Triclinic Au2Ag4Sn3 from first principles

The starting structure is a calculated one from the Alexandria database (agm003332579).

Method
Structure relaxed by PBEsol in the program VASP. Relaxed separately: the machine-learned potential PET-OMAD-S.

Computing times, on virtual CPUs of a shared AMD EPYC server
Method | k-points | One run
PBEsol (VASP) | 8×8×4 | 2.9 min on 8 CPUs
r2SCAN (VASP) | 8×8×4 | 4.8 min on 16 CPUs
OFR2 (VASP) | 8×8×4 | 3.1 min on 16 CPUs
PET-OMAD-S | n/a | under 1 s on 1 CPU
One run is the wall time to compute the 9-atom cell from scratch, at fixed geometry with those k-points, plus any analysis of its bands, orbitals and charges, which differs between methods.

The density of states is a broadened average over interpolated bands, and can be 20% or more from the value at the Fermi level itself.

Structure
The crystal is triclinic (P-1). Its primitive cell in POSCAR format:
Au2Ag4Sn3
1.0
4.9654 0.0005 -0.0607
2.4749 4.3188 -0.0438
1.1395 1.4718 8.2401
Ag Sn Au
4 3 2
Direct
0.008 0.5559 0.3062
0.992 0.4441 0.6938
0.3329 0.3301 0.0014
0.6671 0.6699 0.9986
0 0 0
0.3414 0.8719 0.3621
0.6586 0.1281 0.6379
0.3274 0.7674 0.7042
0.6726 0.2326 0.2958

Stability
At 0 K, PET-OMAD-S finds no imaginary vibration in a supercell of 72 atoms.

Properties
Formation energy (eV/atom): PBEsol gives −0.056, PET-OMAD-S gives −0.062
Volume per atom (Å³): PBEsol gives 19.68, PET-OMAD-S gives 19.62
Bulk modulus (GPa): PET-OMAD-S gives 82
Density of states at E_F (states/eV per atom): PBEsol gives 0.33

It has no band gap in PBEsol.